Computed properties of KScHfTiO6 (F-43m)

KScHfTiO6 was modelled from KLaZrTiO6 (F-43m) by replacing Zr by Hf, then replacing La by Sc.

How was it computed?
The geometry is from r2SCAN (our DFT code, 500 eV cutoff) under symmetry constraints. Single-point runs followed with G0W0@PBE (VASP). Values from PBEsol (our DFT code) follow a separate relaxation.

Computing times, on virtual CPUs of a shared Intel Xeon server
Method | k-points | One run
r2SCAN (our DFT code) | 7×7×7 | 76 s on 1 CPU
r2SCAN (VASP) | 7×7×7 | not given
PBEsol (our DFT code) | 7×7×7 | 55 s on 1 CPU
r2SCAN (our DFT code, second run) | 7×7×7 | 50 s on 1 CPU
TASK (VASP) | 7×7×7 | not given
HSE06 (our DFT code) | 7×7×7 | 2.9 min on 6 CPUs
G0W0@PBE (VASP) | 4×4×4 | not given
QSGW (VASP) | 2×2×2 | not given
One run is the wall time to compute the 10-atom cell from scratch, at fixed geometry with those k-points, plus any analysis of its bands, orbitals and charges, which differs between methods.

A machine-learned potential finds that this structure, once disturbed, distorts and gains at least 316 meV per atom. The G0W0@PBE gap is rough, as its basis and k-mesh aren't fully converged.

Where are the atoms?
data_KScHfTiO6
_symmetry_space_group_name_H-M 'F-43m'
_symmetry_Int_Tables_number 216
_cell_length_a 7.911
_cell_length_b 7.911
_cell_length_c 7.911
_cell_angle_alpha 90
_cell_angle_beta 90
_cell_angle_gamma 90
loop_
_atom_site_label
_atom_site_fract_x
_atom_site_fract_y
_atom_site_fract_z
O1 0 0 0.2431
K1 0.25 0.25 0.75
Ti1 0 0 0
Hf1 0 0 0.5
Sc1 0.25 0.25 0.25

What does the calculation predict?
Property | r2SCAN | G0W0@PBE | PBEsol
Band gap (eV) | 1.43 | 2.37 | 1.16
Formation energy (eV/atom) | −2.977 | n/a | −2.779
Volume per atom (Å³) | 12.38 | n/a | 12.29
Harmonic-mean electron mass (m_e) | 0.775 | n/a | 0.689
Highest TO phonon at Γ (cm⁻¹) | n/a | n/a | 898

In r2SCAN the gap is direct; the valence edge is mainly O p; the conduction edge is mainly Sc d. QSGW tends to overestimate gaps. The self-consistent QSGW in the program VASP gives a band gap of 3.50 eV.

What is known of its stability?
At 0 K, PBEsol finds it unstable, with imaginary vibration at the zone centre (down to 335i cm⁻¹).